Relaxed structures: Mg5PdIn2

Biaxial strain was applied to Mg5PdIn2 in the (001) plane. Positive strain is tensile. The atoms and the rest of the lattice relaxed, so that the only stress is the imposed one.

Mg5PdIn2 (I4/mmm), relaxed in r2SCAN (VASP):
{"group": "I4/mmm", "cell": {"a": 6.207, "c": 8.356}, "sites": [["In", "4c", 0, 0.5, 0], ["Mg", "2b", 0, 0, 0.5], ["Mg", "8f", 0.25, 0.25, 0.25], ["Pd", "2a", 0, 0, 0]]}

Mg5PdIn2 (I4/mmm), relaxed in PBEsol (VASP):
{"group": "I4/mmm", "cell": {"a": 6.185, "c": 8.334}, "sites": [["In", "4c", 0, 0.5, 0], ["Mg", "2b", 0, 0, 0.5], ["Mg", "8f", 0.25, 0.25, 0.25], ["Pd", "2a", 0, 0, 0]]}

Mg5PdIn2 (I4/mmm), relaxed in mBEEF (VASP):
{"group": "I4/mmm", "cell": {"a": 6.208, "c": 8.287}, "sites": [["In", "4c", 0, 0.5, 0], ["Mg", "2b", 0, 0, 0.5], ["Mg", "8f", 0.25, 0.25, 0.25], ["Pd", "2a", 0, 0, 0]]}

Mg5PdIn2 (I4/mmm), -1% biaxial strain in the (001) plane, relaxed in r2SCAN (VASP):
{"group": "I4/mmm", "cell": {"a": 6.144, "c": 8.446}, "sites": [["In", "4c", 0, 0.5, 0], ["Mg", "2b", 0, 0, 0.5], ["Mg", "8f", 0.25, 0.25, 0.25], ["Pd", "2a", 0, 0, 0]]}

Mg5PdIn2 (I4/mmm), -1% biaxial strain in the (001) plane, relaxed in PBEsol (VASP):
{"group": "I4/mmm", "cell": {"a": 6.123, "c": 8.416}, "sites": [["In", "4c", 0, 0.5, 0], ["Mg", "2b", 0, 0, 0.5], ["Mg", "8f", 0.25, 0.25, 0.25], ["Pd", "2a", 0, 0, 0]]}

Mg5PdIn2 (I4/mmm), -1% biaxial strain in the (001) plane, relaxed in mBEEF (VASP):
{"group": "I4/mmm", "cell": {"a": 6.146, "c": 8.363}, "sites": [["In", "4c", 0, 0.5, 0], ["Mg", "2b", 0, 0, 0.5], ["Mg", "8f", 0.25, 0.25, 0.25], ["Pd", "2a", 0, 0, 0]]}

Mg5PdIn2 (I4/mmm), -0.5% biaxial strain in the (001) plane, relaxed in r2SCAN (VASP):
{"group": "I4/mmm", "cell": {"a": 6.176, "c": 8.406}, "sites": [["In", "4c", 0, 0.5, 0], ["Mg", "2b", 0, 0, 0.5], ["Mg", "8f", 0.25, 0.25, 0.25], ["Pd", "2a", 0, 0, 0]]}

Mg5PdIn2 (I4/mmm), -0.5% biaxial strain in the (001) plane, relaxed in PBEsol (VASP):
{"group": "I4/mmm", "cell": {"a": 6.154, "c": 8.375}, "sites": [["In", "4c", 0, 0.5, 0], ["Mg", "2b", 0, 0, 0.5], ["Mg", "8f", 0.25, 0.25, 0.25], ["Pd", "2a", 0, 0, 0]]}

Mg5PdIn2 (I4/mmm), -0.5% biaxial strain in the (001) plane, relaxed in mBEEF (VASP):
{"group": "I4/mmm", "cell": {"a": 6.177, "c": 8.322}, "sites": [["In", "4c", 0, 0.5, 0], ["Mg", "2b", 0, 0, 0.5], ["Mg", "8f", 0.25, 0.25, 0.25], ["Pd", "2a", 0, 0, 0]]}

Mg5PdIn2 (I4/mmm), +0.5% biaxial strain in the (001) plane, relaxed in r2SCAN (VASP):
{"group": "I4/mmm", "cell": {"a": 6.238, "c": 8.314}, "sites": [["In", "4c", 0, 0.5, 0], ["Mg", "2b", 0, 0, 0.5], ["Mg", "8f", 0.25, 0.25, 0.25], ["Pd", "2a", 0, 0, 0]]}

Mg5PdIn2 (I4/mmm), +0.5% biaxial strain in the (001) plane, relaxed in PBEsol (VASP):
{"group": "I4/mmm", "cell": {"a": 6.216, "c": 8.299}, "sites": [["In", "4c", 0, 0.5, 0], ["Mg", "2b", 0, 0, 0.5], ["Mg", "8f", 0.25, 0.25, 0.25], ["Pd", "2a", 0, 0, 0]]}

Mg5PdIn2 (I4/mmm), +0.5% biaxial strain in the (001) plane, relaxed in mBEEF (VASP):
{"group": "I4/mmm", "cell": {"a": 6.239, "c": 8.249}, "sites": [["In", "4c", 0, 0.5, 0], ["Mg", "2b", 0, 0, 0.5], ["Mg", "8f", 0.25, 0.25, 0.25], ["Pd", "2a", 0, 0, 0]]}

Mg5PdIn2 (I4/mmm), +1% biaxial strain in the (001) plane, relaxed in r2SCAN (VASP):
{"group": "I4/mmm", "cell": {"a": 6.269, "c": 8.281}, "sites": [["In", "4c", 0, 0.5, 0], ["Mg", "2b", 0, 0, 0.5], ["Mg", "8f", 0.25, 0.25, 0.25], ["Pd", "2a", 0, 0, 0]]}

Mg5PdIn2 (I4/mmm), +1% biaxial strain in the (001) plane, relaxed in PBEsol (VASP):
{"group": "I4/mmm", "cell": {"a": 6.246, "c": 8.263}, "sites": [["In", "4c", 0, 0.5, 0], ["Mg", "2b", 0, 0, 0.5], ["Mg", "8f", 0.25, 0.25, 0.25], ["Pd", "2a", 0, 0, 0]]}

Mg5PdIn2 (I4/mmm), +1% biaxial strain in the (001) plane, relaxed in mBEEF (VASP):
{"group": "I4/mmm", "cell": {"a": 6.271, "c": 8.197}, "sites": [["In", "4c", 0, 0.5, 0], ["Mg", "2b", 0, 0, 0.5], ["Mg", "8f", 0.25, 0.25, 0.25], ["Pd", "2a", 0, 0, 0]]}

Mg5PdIn2 (I4/mmm), +1% biaxial strain in the (001) plane, other dimensions held, relaxed in r2SCAN (VASP):
{"group": "I4/mmm", "cell": {"a": 6.269, "c": 8.356}, "sites": [["In", "4c", 0, 0.5, 0], ["Mg", "2b", 0, 0, 0.5], ["Mg", "8f", 0.25, 0.25, 0.25], ["Pd", "2a", 0, 0, 0]]}

Mg5PdIn2 (I4/mmm), +1% biaxial strain in the (001) plane, other dimensions held, relaxed in PBEsol (VASP):
{"group": "I4/mmm", "cell": {"a": 6.246, "c": 8.334}, "sites": [["In", "4c", 0, 0.5, 0], ["Mg", "2b", 0, 0, 0.5], ["Mg", "8f", 0.25, 0.25, 0.25], ["Pd", "2a", 0, 0, 0]]}

Mg5PdIn2 (I4/mmm), +1% biaxial strain in the (001) plane, other dimensions held, relaxed in mBEEF (VASP):
{"group": "I4/mmm", "cell": {"a": 6.271, "c": 8.287}, "sites": [["In", "4c", 0, 0.5, 0], ["Mg", "2b", 0, 0, 0.5], ["Mg", "8f", 0.25, 0.25, 0.25], ["Pd", "2a", 0, 0, 0]]}
